BSbGaAl2As5 (R3m)

BSbGaAl2As5 was built from In2GaAl2P5 (R3m; itself made from AlP by substitution) by replacing 50% of the In by B in an ordered pattern, then replacing P by As, then replacing In by Sb.

We optimised the atoms and lattice with plane-wave PBEsol, keeping the symmetry. For comparison we relaxed it with the machine-learned potential PET-OMat-S and r2SCAN.

Computing times, on virtual CPUs of a shared Intel Xeon (Granite Rapids) server
Method | k-points | One run
PBEsol | 9×9×9 | 5.1 min on 1 CPU
r2SCAN | 9×9×9 | 3 min on 2 CPUs
HSEsol | 5×5×5 | 3.5 min on 4 CPUs
PET-OMat-S | n/a | under 1 s on 1 CPU
One run is the wall time to compute the 10-atom cell from scratch, at fixed geometry with those k-points, plus any analysis of its bands, orbitals and charges, which differs between methods.

A machine-learned potential finds that this structure, once disturbed, distorts and gains at least 46 meV per atom. The density of states is a broadened average over interpolated bands, and can be 20% or more from the value at the Fermi level itself.

data_BSbGaAl2As5
_symmetry_space_group_name_H-M 'R3m'
_symmetry_Int_Tables_number 160
_cell_length_a 3.833
_cell_length_b 3.833
_cell_length_c 52.947
_cell_angle_alpha 90
_cell_angle_beta 90
_cell_angle_gamma 120
loop_
_atom_site_label
_atom_site_fract_x
_atom_site_fract_y
_atom_site_fract_z
Al1 0 0 0.0084
Al2 0 0 0.4053
As1 0 0 0.3588
As2 0 0 0.7559
As3 0 0 0.1404
As4 0 0 0.5389
As5 0 0 0.9613
Ga1 0 0 0.1869
B1 0 0 0.7952
Sb1 0 0 0.5989

At 0 K, PET-OMat-S finds it unstable against strain.

Formation energy (eV/atom): PBEsol gives 0.009, PET-OMat-S gives −0.030, r2SCAN gives −0.104
Volume per atom (Å³): PBEsol gives 22.45, PET-OMat-S gives 23.38, r2SCAN gives 22.81
Density of states at E_F (states/eV per atom): PBEsol gives 0.28, r2SCAN gives 0.26

It has no band gap in PBEsol.